Relaxed structures: Lu2Si2O7

In Lu2Si2O7, one Si atom in 6 was replaced by Li or Se. All runs used one cell of 33 atoms, in which the atoms and the lattice relaxed.

Li substituting for Si in Lu2Si2O7 (C2/m), 1 in 6, spin-polarized, relaxed in HSE06:
33
Lattice="-5.7515 0 -4.7185 -4.3754 -4.4408 4.7698 -4.3754 4.4408 4.7698" pbc="T T T"
Li -4.569 0 -2.764
O -6.308 0 -2.192
Si -7.931 0 -1.834
O -3.815 0 -1.12
O -8.168 -1.343 -0.979
O -8.168 1.343 -0.979
Lu -6.776 -2.763 0.019
Lu -6.776 2.763 0.019
O -8.76 -3.122 0.821
O -8.76 3.122 0.821
O -5.374 -1.328 1.042
O -5.374 1.328 1.042
O -9.615 0 1.4
O -2.789 0 1.395
Si -5.679 0 1.956
O -7.243 0 2.381
Si -8.817 0 2.822
O -11.562 0 3.415
O -4.849 0 3.356
O -5.801 -3.105 3.723
O -9.085 -1.331 3.737
O -9.085 1.331 3.737
O -5.801 3.105 3.723
Lu -4.396 -1.714 4.764
Lu -4.396 1.714 4.764
Lu -7.752 -2.672 4.863
Lu -7.752 2.672 4.863
O -6.376 -1.327 5.859
O -6.376 1.327 5.859
O -10.632 0 6.189
Si -6.67 0 6.764
O -8.248 0 7.194
Si -9.832 0 7.604

Li substituting for Si in Lu2Si2O7 (C2/m), 1 in 6, spin-polarized, relaxed in PBEsol:
33
Lattice="-5.7292 0 -4.7139 -4.3437 -4.402 4.7472 -4.3437 4.402 4.7472" pbc="T T T"
Li -4.493 0 -2.729
O -6.176 0 -2.12
Si -7.782 0 -1.854
O -3.71 0 -1.124
O -8.116 -1.348 -0.99
O -8.116 1.348 -0.99
Lu -6.729 -2.713 -0.005
Lu -6.729 2.713 -0.005
O -8.72 -3.094 0.765
O -8.72 3.094 0.765
O -5.346 -1.344 1.064
O -5.346 1.344 1.064
O -9.596 0 1.372
O -2.788 0 1.405
Si -5.649 0 1.962
O -7.223 0 2.371
Si -8.8 0 2.804
O -11.51 0 3.393
O -4.83 0 3.376
O -5.758 -3.052 3.698
O -9.07 -1.342 3.715
O -9.07 1.342 3.715
O -5.758 3.052 3.698
Lu -4.381 -1.698 4.733
Lu -4.381 1.698 4.733
Lu -7.723 -2.693 4.821
Lu -7.723 2.693 4.821
O -6.328 -1.341 5.814
O -6.328 1.341 5.814
O -10.602 0 6.123
Si -6.63 0 6.709
O -8.214 0 7.124
Si -9.802 0 7.55

Li substituting for Si in Lu2Si2O7 (C2/m), 1 in 6, spin-polarized, relaxed in r2SCAN+D3(BJ):
33
Lattice="-5.7431 0 -4.7099 -4.3393 -4.3959 4.7249 -4.3393 4.3959 4.7249" pbc="T T T"
Li -4.571 0 -2.753
Si -7.858 0 -1.892
O -6.205 0 -1.935
O -3.736 0 -1.16
O -8.137 -1.371 -1.082
O -8.137 1.371 -1.082
Lu -6.75 -2.711 0.003
Lu -6.75 2.711 0.003
O -8.726 -3.022 0.851
O -8.726 3.022 0.851
O -5.343 -1.335 1.04
O -5.343 1.335 1.04
O -9.569 0 1.332
O -2.763 0 1.348
Si -5.646 0 1.935
O -7.211 0 2.348
Si -8.788 0 2.763
O -4.816 0 3.33
O -11.522 0 3.37
O -5.764 -3.059 3.66
O -9.064 -1.333 3.67
O -9.064 1.333 3.67
O -5.764 3.059 3.66
Lu -4.374 -1.699 4.701
Lu -4.374 1.699 4.701
Lu -7.713 -2.657 4.794
Lu -7.713 2.657 4.794
O -6.315 -1.327 5.791
O -6.315 1.327 5.791
O -10.573 0 6.083
Si -6.613 0 6.695
O -8.194 0 7.099
Si -9.777 0 7.496

Se substituting for Si in Lu2Si2O7 (C2/m), 1 in 6, relaxed in HSE06:
33
Lattice="-5.7866 -0.0683 -4.5313 -4.5595 -4.5386 4.7111 -4.4081 4.319 4.6514" pbc="T T T"
Se -4.947 0.187 -2.717
O -6.461 -0.956 -1.555
Si -7.967 -0.324 -1.632
O -3.933 0.036 -1.352
O -8.658 -1.605 -0.918
O -8.168 1.102 -0.809
Lu -6.808 -2.662 -0.072
Lu -6.776 2.695 0.045
Lu -10.26 1.538 0.172
O -8.721 -3.092 1.118
O -5.342 -1.438 1.134
O -5.461 1.233 1.068
O -8.858 3.101 1.059
O -2.759 -0.045 1.381
O -9.831 -0.16 1.472
Si -5.796 -0.106 1.947
O -7.391 -0.273 2.245
Si -8.923 -0.224 2.815
O -5.092 -0.014 3.404
O -11.787 -0.158 3.45
O -5.8 3.014 3.638
O -6.003 -3.202 3.745
O -9.287 -1.552 3.706
O -9.114 1.107 3.721
Lu -4.641 -1.768 4.689
Lu -7.842 2.591 4.682
Lu -7.948 -2.879 4.846
O -6.549 1.209 5.7
O -6.635 -1.438 5.77
O -10.762 -0.181 6.025
Si -6.895 -0.081 6.634
O -8.437 -0.104 7.153
Si -10.039 -0.178 7.466

Se substituting for Si in Lu2Si2O7 (C2/m), 1 in 6, relaxed in PBEsol:
33
Lattice="-5.755 -0.0669 -4.5354 -4.5292 -4.5157 4.7095 -4.3788 4.2951 4.6479" pbc="T T T"
Se -4.944 0.188 -2.701
O -6.4 -0.946 -1.561
Si -7.927 -0.319 -1.645
O -3.887 0.034 -1.337
O -8.596 -1.626 -0.938
O -8.127 1.108 -0.809
Lu -6.769 -2.651 -0.059
Lu -6.746 2.679 0.047
Lu -10.198 1.535 0.163
O -8.804 3.065 1.047
O -8.667 -3.042 1.117
O -5.293 -1.451 1.125
O -5.425 1.239 1.063
O -2.747 -0.041 1.364
O -9.791 -0.161 1.454
Si -5.749 -0.112 1.944
O -7.349 -0.297 2.237
Si -8.887 -0.233 2.81
O -5.036 -0.02 3.406
O -11.691 -0.153 3.452
O -5.773 2.984 3.631
O -5.981 -3.167 3.745
O -9.255 -1.568 3.704
O -9.064 1.104 3.724
Lu -4.606 -1.769 4.687
Lu -7.789 2.574 4.665
Lu -7.905 -2.858 4.842
O -6.485 1.223 5.689
O -6.584 -1.438 5.762
O -10.709 -0.171 6.005
Si -6.833 -0.072 6.631
O -8.378 -0.089 7.156
Si -9.988 -0.173 7.457

Se substituting for Si in Lu2Si2O7 (C2/m), 1 in 6, relaxed in r2SCAN:
33
Lattice="-5.7749 -0.0697 -4.5276 -4.5502 -4.5271 4.7057 -4.3925 4.2959 4.6407" pbc="T T T"
Se -4.948 0.196 -2.709
O -6.438 -0.964 -1.559
Si -7.95 -0.332 -1.639
O -3.922 0.035 -1.341
O -8.639 -1.619 -0.932
O -8.15 1.091 -0.809
Lu -6.79 -2.658 -0.061
Lu -6.763 2.675 0.04
Lu -10.237 1.529 0.172
O -8.833 3.078 1.045
O -8.693 -3.062 1.124
O -5.313 -1.45 1.134
O -5.448 1.224 1.066
O -2.747 -0.047 1.37
O -9.814 -0.171 1.462
Si -5.778 -0.118 1.945
O -7.375 -0.303 2.228
Si -8.905 -0.241 2.804
O -11.752 -0.163 3.447
O -5.078 -0.02 3.404
O -5.786 2.993 3.623
O -6.005 -3.184 3.735
O -9.276 -1.566 3.697
O -9.087 1.09 3.712
Lu -4.63 -1.774 4.681
Lu -7.817 2.57 4.661
Lu -7.933 -2.871 4.843
O -6.522 1.208 5.691
O -6.617 -1.44 5.764
O -10.737 -0.188 6.005
Si -6.873 -0.08 6.627
O -8.414 -0.098 7.148
Si -10.018 -0.184 7.448

Se substituting for Si in Lu2Si2O7 (C2/m), 1 in 6, relaxed in r2SCAN+D3(BJ):
33
Lattice="-5.7639 -0.0718 -4.5201 -4.5386 -4.5185 4.6918 -4.3735 4.2744 4.6217" pbc="T T T"
Se -4.946 0.202 -2.7
O -6.416 -0.967 -1.563
Si -7.93 -0.34 -1.645
O -3.915 0.036 -1.339
O -8.616 -1.628 -0.942
O -8.132 1.081 -0.815
Lu -6.772 -2.654 -0.056
Lu -6.749 2.656 0.031
Lu -10.209 1.521 0.167
O -8.811 3.066 1.033
O -8.671 -3.053 1.12
O -5.289 -1.457 1.131
O -5.435 1.215 1.061
O -9.791 -0.181 1.447
O -2.735 -0.051 1.359
Si -5.759 -0.127 1.937
O -7.355 -0.325 2.209
Si -8.883 -0.258 2.786
O -11.714 -0.172 3.431
O -5.064 -0.027 3.395
O -5.766 2.973 3.6
O -5.999 -3.175 3.718
O -9.258 -1.58 3.677
O -9.056 1.072 3.693
Lu -7.787 2.55 4.631
Lu -4.615 -1.781 4.664
Lu -7.916 -2.866 4.832
O -6.594 -1.445 5.748
O -6.495 1.2 5.671
O -10.703 -0.199 5.974
Si -6.846 -0.085 6.607
O -8.385 -0.102 7.127
Si -9.988 -0.194 7.417
